Pb3ZrTi2S9 (P-3m1)

Pb3ZrTi2S9 was derived from Pb3HfTi2O9 (P-3m1; itself made from PbTiO3 by substitution) by replacing Hf by Zr, then replacing O by S.

How was it computed?
Structure relaxed by PBE in the program VASP. Relaxed separately: the machine-learned potential MACE-MPA-0.

Computing times, on virtual CPUs of a shared server
Method | k-points | One run
PBE (VASP) | 5×5×4 | 4.7 min on 2 CPUs
MACE-MPA-0 | n/a | under 1 s on 1 CPU
One run is the wall time to compute the 15-atom cell from scratch, at fixed geometry with those k-points, plus any analysis of its bands, orbitals and charges, which differs between methods.

A machine-learned potential finds that this structure, once disturbed, distorts and gains at least 98 meV per atom. Spin-orbit coupling is left out of the properties listed below, though the crystal holds Pb. The formation energy's elemental references include the S8 molecule.

Where are the atoms?
The crystal is trigonal (P-3m1). Its primitive cell in extended XYZ format, in Å:
15
Lattice="3.437 0 5.953 -6.8739 0 0 0 -8.6988 0" pbc="T T T"
S 0 -1.555 1.979
S -1.723 -1.555 4.964
S -1.718 -4.349 2.976
S -3.437 -7.143 3.974
S -1.714 -7.143 0.989
S 1.723 -1.555 4.964
S -3.437 -4.349 0
S 1.718 -4.349 2.976
S -5.16 -7.143 0.989
Ti 0 -2.701 3.969
Ti -3.437 -5.998 1.984
Zr 0 0 0
Pb -3.437 -2.289 1.984
Pb 0 -6.41 3.969
Pb 0 -4.349 0

What does the calculation predict?
Property | Method and value
Band gap (eV) | PBE gives 0.05
Formation energy (eV/atom) | PBE gives −0.842, MACE-MPA-0 gives −0.837
Volume per atom (Å³) | PBE gives 23.73, MACE-MPA-0 gives 23.50

What is known of its stability?
At 0 K, MACE-MPA-0 finds it unstable, with imaginary vibration at the zone centre (down to 126i cm⁻¹).